Relaxed structures: Co2Ag

Films of Co2Ag with (110) faces were cut to different thicknesses. Each has the bulk's composition, and bare surfaces. The in-plane lattice was held at the bulk's, and all atoms relaxed.

The (110) surface of Co2Ag (I4/mmm), 3.8 Å film, spin-polarized, relaxed in PBEsol (VASP):
6
Lattice="5.6219 -0.0046 0 -1.265 3.5575 0 0 0 14.8859" pbc="T T F"
Ag 0 0 6.409
Co 3.136 1.115 6.579
Co 1.22 2.438 6.579
Co 1.853 0.659 8.307
Co 2.504 2.894 8.307
Ag -0.633 1.779 8.477

The (110) surface of Co2Ag (I4/mmm), 5.7 Å film, spin-polarized, relaxed in PBEsol (VASP):
9
Lattice="5.6219 -0.0046 0 -1.265 3.5575 0 0 0 16.7717" pbc="T T F"
Ag 0 0 6.336
Co 3.101 1.103 6.645
Co 1.256 2.45 6.645
Co 1.761 0.626 8.386
Ag -0.633 1.779 8.386
Co 2.595 2.927 8.386
Co 3.101 1.103 10.127
Co 1.256 2.45 10.127
Ag 0 0 10.435

The (110) surface of Co2Ag (I4/mmm), 7.5 Å film, spin-polarized, relaxed in PBEsol (VASP):
12
Lattice="5.6219 -0.0046 0 -1.265 3.5575 0 0 0 18.6575" pbc="T T F"
Ag 0 0 6.333
Co 3.09 1.099 6.65
Co 1.267 2.454 6.65
Ag -0.633 1.779 8.324
Co 1.801 0.64 8.433
Co 2.556 2.912 8.433
Co 3.188 1.134 10.225
Co 1.169 2.419 10.225
Ag 0 0 10.333
Co 1.9 0.676 12.007
Co 2.457 2.877 12.007
Ag -0.633 1.779 12.325

The (110) surface of Co2Ag (I4/mmm), 9.4 Å film, spin-polarized, relaxed in PBEsol (VASP):
15
Lattice="5.6219 -0.0046 0 -1.265 3.5575 0 0 0 20.5432" pbc="T T F"
Ag 0 0 6.332
Co 3.089 1.098 6.645
Co 1.268 2.454 6.645
Ag -0.633 1.779 8.32
Co 1.813 0.645 8.438
Co 2.543 2.908 8.438
Ag 0 0 10.272
Co 3.164 1.125 10.272
Co 1.192 2.428 10.272
Co 1.813 0.645 12.105
Co 2.543 2.908 12.105
Ag -0.633 1.779 12.223
Co 3.089 1.098 13.899
Co 1.268 2.454 13.899
Ag 0 0 14.211
